Relaxed structures: VWSn

Films of VWSn with (110) faces were cut to different thicknesses. Each has the bulk's composition, and bare surfaces. Indices refer to the conventional cell of the ordered crystal (I4/mmm). The in-plane lattice was held at the bulk's, and all atoms relaxed.

The (110) surface of VWSn (I4/mmm), 4.5 Å film, spin-polarized, relaxed in PBEsol:
12
Lattice="10.8609 0.0001 0 -0.9148 4.3626 0 0 0 15.2288" pbc="T T F"
Sn 1.51 0.317 6.315
Sn 8.436 4.046 6.315
W 4.461 0.935 6.557
V 7.26 1.522 6.637
V 2.687 2.841 6.637
W 5.485 3.427 6.557
V 3.144 0.659 8.592
V 6.802 3.704 8.592
W 5.942 1.246 8.672
W 4.004 3.117 8.672
Sn 8.893 1.865 8.914
Sn 1.053 2.498 8.914

The (110) surface of VWSn (I4/mmm), 4.5 Å film, spin-polarized, relaxed in r2SCAN (doubtful):
12
Lattice="10.8471 -0.0261 0 -0.9242 4.4074 0 0 0 15.2288" pbc="T T F"
Sn 1.499 0.314 6.333
Sn 8.424 4.067 6.333
W 4.452 0.934 6.556
V 7.253 1.521 6.589
V 2.67 2.861 6.589
W 5.47 3.448 6.556
V 3.132 0.657 8.64
V 6.791 3.724 8.64
W 5.933 1.244 8.673
W 3.99 3.137 8.673
Sn 8.886 1.863 8.896
Sn 1.037 2.518 8.896

The (110) surface of VWSn (I4/mmm), 6.7 Å film, spin-polarized, relaxed in PBEsol:
18
Lattice="10.8609 0.0001 0 -0.9148 4.3626 0 0 0 17.4577" pbc="T T F"
Sn 1.558 0.327 6.232
Sn 8.388 4.036 6.232
W 4.463 0.936 6.599
V 7.286 1.528 6.565
V 2.66 2.835 6.565
W 5.483 3.427 6.599
V 3.092 0.648 8.729
W 5.989 1.256 8.729
Sn 9.019 1.891 8.729
Sn 0.927 2.472 8.729
W 3.957 3.107 8.729
V 6.854 3.714 8.729
W 4.463 0.936 10.858
V 7.286 1.528 10.892
V 2.66 2.835 10.892
W 5.483 3.427 10.858
Sn 1.558 0.327 11.226
Sn 8.388 4.036 11.226

The (110) surface of VWSn (I4/mmm), 8.9 Å film, spin-polarized, relaxed in PBEsol:
24
Lattice="10.8609 0.0001 0 -0.9148 4.3626 0 0 0 19.6865" pbc="T T F"
Sn 1.585 0.332 6.152
Sn 8.361 4.03 6.152
W 4.474 0.938 6.619
V 7.264 1.523 6.575
V 2.682 2.84 6.575
W 5.472 3.425 6.619
V 3.053 0.64 8.685
Sn 9.007 1.889 8.675
Sn 0.939 2.474 8.675
V 6.893 3.722 8.685
W 5.998 1.258 8.76
W 3.948 3.105 8.76
W 4.406 0.924 10.927
W 5.54 3.439 10.927
Sn 1.397 0.293 11.011
V 7.35 1.541 11.001
V 2.596 2.822 11.001
Sn 8.549 4.07 11.011
V 3.14 0.658 13.111
W 5.929 1.243 13.068
W 4.017 3.119 13.068
V 6.806 3.704 13.111
Sn 8.818 1.849 13.534
Sn 1.128 2.514 13.534

The (110) surface of VWSn (I4/mmm), 8.9 Å film, spin-polarized, relaxed in r2SCAN (doubtful):
24
Lattice="10.8471 -0.0261 0 -0.9242 4.4074 0 0 0 19.6865" pbc="T T F"
Sn 1.569 0.329 6.095
Sn 8.354 4.052 6.095
V 7.262 1.523 6.539
V 2.661 2.859 6.539
W 4.468 0.937 6.596
W 5.455 3.444 6.596
V 3.035 0.636 8.672
Sn 8.988 1.885 8.658
Sn 0.935 2.497 8.658
V 6.888 3.745 8.672
W 5.985 1.255 8.753
W 3.938 3.126 8.753
W 4.4 0.923 10.933
W 5.523 3.459 10.933
Sn 1.397 0.293 11.028
V 7.35 1.541 11.015
V 2.572 2.84 11.015
Sn 8.526 4.088 11.028
V 3.123 0.655 13.148
W 5.917 1.241 13.09
W 4.006 3.141 13.09
V 6.799 3.726 13.148
Sn 8.816 1.849 13.592
Sn 1.107 2.533 13.592
